Relaxed structures: Si3N4

One point defect at a time was put into Si3N4: N vacancy; N interstitial; O interstitial. The perfect cell has 56 atoms. Its lattice was held, and the atoms relaxed.

A neutral N vacancy in Si3N4 (I-43d), 56-atom cell, spin-polarized, relaxed in PBEsol:
{"group": "R3", "cell": {"a": 9.128, "c": 22.36}, "sites": [["N", "3a", 0, 0, 0.1109], ["N", "3a", 0, 0, 0.2391], ["N", "3a", 0, 0, 0.4803], ["N", "3a", 0, 0, 0.6075], ["N", "3a", 0, 0, 0.734], ["N", "3a", 0, 0, 0.8595], ["N", "3a", 0, 0, 0.9853], ["N", "9b", 0.1452, 0.7894, 0.3382], ["N", "9b", 0.1452, 0.3539, 0.7137], ["N", "9b", 0.1456, 0.7917, 0.0884], ["N", "9b", 0.1466, 0.3543, 0.2131], ["N", "9b", 0.1467, 0.7922, 0.8389], ["N", "9b", 0.147, 0.3545, 0.9637], ["N", "9b", 0.1471, 0.3551, 0.4635], ["N", "9b", 0.1473, 0.7925, 0.5885], ["Si", "9b", 0.1654, 0.4576, 0.1451], ["Si", "9b", 0.1656, 0.4579, 0.8963], ["Si", "9b", 0.1658, 0.7072, 0.2703], ["Si", "9b", 0.1661, 0.4585, 0.6462], ["Si", "9b", 0.1666, 0.7078, 0.521], ["Si", "9b", 0.1668, 0.709, 0.771], ["Si", "9b", 0.1671, 0.4582, 0.3956], ["Si", "9b", 0.1716, 0.7062, 0.0213]]}

A neutral N interstitial in Si3N4 (I-43d), 56-atom cell, spin-polarized, relaxed in PBEsol:
57
Lattice="0 -7.9055 4.5642 0 0 9.1284 -7.4533 -2.6351 4.5642" pbc="T T T"
N -0.822 -1.615 2.322
Si -2.37 -2.085 2.926
N -4.992 -2.58 4.546
N -2.21 -2.576 4.584
N -0.824 -5.092 4.818
Si -2.321 -4.235 5.144
Si -0.454 -6.565 5.697
Si -2.334 -1.27 5.74
Si -3.265 -7.468 6.216
Si -5.124 -2.265 6.266
N -4.538 -6.343 6.556
N -0.819 -1.24 6.597
N -1.744 -6.869 6.824
N -2.667 -4.234 6.86
N -3.617 -1.607 6.855
N -3.635 -8.887 7.123
N -5.492 -3.751 7.105
Si -4.195 -4.873 7.403
Si -5.118 -9.156 7.98
Si -6.98 -3.925 8.001
Si -1.406 -3.948 8.032
Si -1.409 -6.917 8.529
Si -6.985 -6.895 8.551
Si -3.275 -1.579 8.569
N -5.477 -7.694 8.855
N -1.793 -2.485 8.925
N -6.868 -5.259 9.123
N -1.23 -5.299 9.13
N -4.095 -5.186 9.111
N -4.619 -2.396 9.335
N -2.69 -7.708 9.407
Si -4.195 -6.847 9.694
Si -0.481 -1.659 9.746
Si -4.387 -3.866 10.217
Si -7.024 -5.009 10.841
Si -1.155 -5.226 10.867
N -6.405 -9.035 11.133
N -3.082 -3.416 11.242
N -4.545 -6.878 11.397
N -2.654 -4.663 11.388
N -5.562 -4.292 11.417
N -1.617 -6.659 11.704
N -7.359 -6.462 11.707
Si -0.365 -7.724 12.034
Si -6.034 -7.56 11.982
Si -3.198 -6.466 12.453
Si -5.139 -4.235 13.121
N -7.363 -10.369 13.429
N -3.638 -5.077 13.488
N -5.93 -7.861 13.698
N -0.296 -7.937 13.749
N -3.139 -7.823 13.652
N -6.419 -5.082 13.97
Si -6.092 -9.496 14.249
Si -6.024 -6.539 14.82
N -6.39 -9.552 15.974
N -7.283 -6.905 15.963

A neutral O interstitial in Si3N4 (I-43d), 56-atom cell, relaxed in PBEsol:
57
Lattice="0 -7.9055 4.5642 0 0 9.1284 -7.4533 -2.6351 4.5642" pbc="T T T"
N -0.791 -1.562 2.314
Si -2.259 -1.975 3.11
N -4.972 -2.618 4.55
N -0.836 -5.071 4.815
N -2.144 -2.474 4.764
Si -2.346 -4.201 5.065
Si -0.478 -6.54 5.695
Si -2.325 -1.205 5.857
Si -3.284 -7.52 6.228
Si -5.125 -2.271 6.262
N -4.584 -6.415 6.524
N -0.791 -1.129 6.648
N -1.773 -6.888 6.814
N -2.688 -4.253 6.803
N -3.647 -1.59 6.906
N -3.609 -8.979 7.122
N -5.465 -3.761 7.094
Si -4.197 -4.931 7.327
Si -5.117 -9.205 7.977
Si -6.941 -3.926 7.989
Si -1.417 -3.945 7.961
Si -7.009 -6.903 8.514
Si -1.391 -6.935 8.505
Si -3.277 -1.647 8.601
N -5.502 -7.741 8.827
N -1.767 -2.485 8.889
N -4.129 -5.307 9.004
N -1.221 -5.312 9.028
N -6.862 -5.258 9.111
N -2.673 -7.716 9.414
N -4.572 -2.478 9.42
Si -4.213 -6.91 9.656
Si -0.483 -1.632 9.718
Si -4.321 -4.037 10.146
Si -1.328 -5.098 10.73
Si -7.02 -4.938 10.832
N -2.784 -4.214 10.837
N -6.42 -9.039 11.119
N -4.549 -6.89 11.37
N -5.509 -4.271 11.392
N -1.704 -6.483 11.704
N -7.353 -6.416 11.678
Si -6.058 -7.557 11.959
Si -0.412 -7.576 12.037
O -2.606 -3.555 12.034
Si -3.261 -6.568 12.518
Si -5.13 -4.273 13.104
N -7.337 -10.379 13.421
N -3.658 -5.146 13.448
N -5.927 -7.895 13.669
N -3.139 -7.893 13.672
N -0.321 -7.888 13.732
N -6.43 -5.082 13.96
Si -6.065 -9.532 14.258
Si -6.078 -6.571 14.792
N -7.374 -6.907 15.92
N -6.392 -9.523 15.972
